Computed properties of CaMn2S3 (P-3m1)

This crystal was derived from CaMn2Te3 (P-3m1) by replacing Te by S.

We optimised the atoms and lattice with plane-wave PBEsol in GPAW, keeping the symmetry. We then ran PBE+D2 (Quantum ESPRESSO) on the result. For comparison we relaxed it with the machine-learned potential PET-OMat-S and r2SCAN (VASP).

Computing times, on virtual CPUs of a shared server
Method | k-points | One run
PBEsol (GPAW) | 13×13×4 | 2.1 min on 4 CPUs
PBE+D2 (Quantum ESPRESSO) | 13×13×4 | not given
r2SCAN (VASP) | 13×13×4 | not given
PET-OMat-S | n/a | under 1 s on 1 CPU
One run is the wall time to compute the 6-atom cell from scratch, at fixed geometry with those k-points, plus any analysis of its bands, orbitals and charges, which differs between methods.

The density of states is a broadened average over interpolated bands, and can be 20% or more from the value at the Fermi level itself. The formation energy's elemental references include antiferromagnetic fcc Mn and the S8 molecule. The spins were started parallel, and another order may lie lower.

The crystal is trigonal (P-3m1). Its primitive cell in extended XYZ format, in Å:
6
Lattice="1.8647 -3.2297 0 1.8647 3.2297 0 0 0 9.0481" pbc="T T T"
Ca 0 0 0
Mn 1.865 -1.077 5.954
Mn 1.865 1.077 3.094
S 1.865 -1.077 1.726
S 1.865 1.077 7.322
S 0 0 4.524

Property | Method and value
Band gap (eV) | PBEsol gives 0.00, r2SCAN gives 0.62, PBE+D2 gives 0.00
Formation energy (eV/atom) | PBEsol gives −0.953, PET-OMat-S gives −1.029, r2SCAN gives −1.497
Spin moment per atom (μB) | PBEsol gives 1.59, r2SCAN gives 1.67, PBE+D2 gives 1.62
Volume per atom (Å³) | PBEsol gives 18.16, PET-OMat-S gives 19.33, r2SCAN gives 19.33
Bulk modulus (GPa) | PET-OMat-S gives 65
Density of states at E_F (states/eV per atom) | PBEsol gives 0.46, PBE+D2 gives 0.30

It has no band gap in PBEsol, and the states at the Fermi level are mainly Mn d and S p.

At 0 K, PET-OMat-S finds no imaginary vibration in a supercell of 24 atoms.